Cubic WAg12 from first principles

This crystal was modelled from WAl12 (Im-3) by replacing Al by Ag.

We optimised the atoms and lattice with plane-wave PBEsol in VASP, keeping the symmetry. We then ran the hybrid HSE06 (VASP) on the result. For comparison we relaxed it with the machine-learned potential SevenNet-l3i5 and r2SCAN (GPAW).

Computing times, on virtual CPUs of a shared Intel Xeon server
Method | k-points | One run
PBEsol (VASP) | 6×6×6 | not given
r2SCAN (GPAW) | 6×6×6 | 16 min on 8 CPUs
TM (VASP) | 6×6×6 | not given
HSE06 (VASP) | 6×6×6 | not given
HSE03 (VASP) | 6×6×6 | not given
SevenNet-l3i5 | n/a | under 1 s on 1 CPU
One run is the wall time to compute the 13-atom cell from scratch, at fixed geometry with those k-points, plus any analysis of its bands, orbitals and charges, which differs between methods. HSE06 (VASP) takes its exact exchange from every second k-point along each axis. HSE03 (VASP) takes its exact exchange from every second k-point along each axis.

HSE06 tends to make a metal's bands too wide and its moments too large, so a GGA is often nearer to measurement. The density of states is a broadened average over interpolated bands, and can be 20% or more from the value at the Fermi level itself.

The crystal is cubic (Im-3). Its primitive cell in POSCAR format:
WAg12
1.0
-3.8235 3.8235 3.8235
3.8235 -3.8235 3.8235
3.8235 3.8235 -3.8235
Ag W
12 1
Direct
0.1827 0.6877 0.8704
0.8173 0.3123 0.1296
0.8173 0.6877 0.505
0.1827 0.3123 0.495
0.3123 0.1296 0.8173
0.6877 0.8704 0.1827
0.3123 0.495 0.1827
0.6877 0.505 0.8173
0.495 0.1827 0.3123
0.505 0.8173 0.6877
0.1296 0.8173 0.3123
0.8704 0.1827 0.6877
0 0 0

Property | Method and value
Formation energy (eV/atom) | PBEsol gives 0.330, SevenNet-l3i5 gives 0.376, r2SCAN gives 0.350
Volume per atom (Å³) | PBEsol gives 17.20, SevenNet-l3i5 gives 18.98, r2SCAN gives 17.92
Bulk modulus (GPa) | SevenNet-l3i5 gives 78
Density of states within 0.4 eV of E_F (states/eV per atom) | PBEsol gives 0.55, HSE06 gives 0.38, r2SCAN gives 0.51

It has no band gap in PBEsol, and the states at the Fermi level are mainly W d and Ag d. It has none in HSE06 or HSE03 either.

At 0 K, SevenNet-l3i5 finds no imaginary vibration at the zone centre. In PBEsol it is unstable against its elements.